Crystal record: MgCdCo2Ni2In2 (P-4m2)

This crystal was derived from MgCoNiIn (F-43m) by making a 1 + 1 superlattice of Mg and Cd (001) planes.

How was it computed?
PBEsol: plane-wave DFT (VASP), gave the structure
HSE06: hybrid DFT (our DFT code), at the PBEsol geometry
PET-OMat-S: machine-learned potential, relaxed for itself

Computing times, on virtual CPUs of a shared AMD EPYC server
Method | k-points | One run
PBEsol (VASP) | 10×10×7 | not given
r2SCAN (VASP) | 10×10×7 | not given
HISS (our DFT code) | 8×8×6 | 72 s on 16 CPUs
HSE06 (our DFT code) | 8×8×6 | 83 s on 16 CPUs
PET-OMat-S | n/a | under 1 s on 1 CPU
PBEsol+DMFT (w2dynamics) | 10×10×8 | not given
One run is the wall time to compute the 8-atom cell from scratch, at fixed geometry with those k-points, plus any analysis of its bands, orbitals and charges, which differs between methods. DMFT's k-points and times are for primitive cells, which can have fewer atoms, and one run covers its bands and all the iterations of its loop.

HSE06 tends to make a metal's bands too wide and its moments too large, so a GGA is often nearer to measurement. The density of states is a broadened average over interpolated bands, and can be 20% or more from the value at the Fermi level itself. The spins were started parallel, and another order may lie lower.

Where are the atoms?
data_MgCdCo2Ni2In2
_symmetry_space_group_name_H-M 'P-4m2'
_symmetry_Int_Tables_number 115
_cell_length_a 4.308
_cell_length_b 4.308
_cell_length_c 6.152
_cell_angle_alpha 90
_cell_angle_beta 90
_cell_angle_gamma 90
loop_
_atom_site_label
_atom_site_fract_x
_atom_site_fract_y
_atom_site_fract_z
Cd1 0 0 0
Mg1 0.5 0.5 0.5
Co1 0.5 0 0.252
Ni1 0 0.5 0.254
In1 0.5 0.5 0
In2 0 0 0.5

What does the calculation predict?
Property | PBEsol | HSE06 | PET-OMat-S
Formation energy (eV/atom) | 0.005 | n/a | 0.028
Spin moment per atom (μB) | 0.11 | 0.42 | n/a
Volume per atom (Å³) | 14.27 | n/a | 14.91
Bulk modulus (GPa) | n/a | n/a | 112
Density of states within 0.4 eV of E_F (states/eV per atom) | 0.73 | 0.30 | n/a

It has no band gap in PBEsol, and the states at the Fermi level are mainly Co d and Ni d. It has none in HISS or HSE06 either. PBEsol in the program GPAW has no result, as it didn't converge within the allowed steps. OFR2 in the program VASP has no result, as it failed a test of convergence. Dynamical mean-field theory (PBEsol+DMFT in w2dynamics; U = 7.3 eV and J = 0.88 eV on Co d; U = 8.5 eV and J = 0.93 eV on Ni d) describes the paramagnet at 600 K. Such results depend on U and J. The paramagnet is a Fermi liquid. It has a mass enhancement of 1.8 and no large unscreened d moment.

What is known of its stability?
At 0 K, PET-OMat-S finds no imaginary vibration in a supercell of 64 atoms.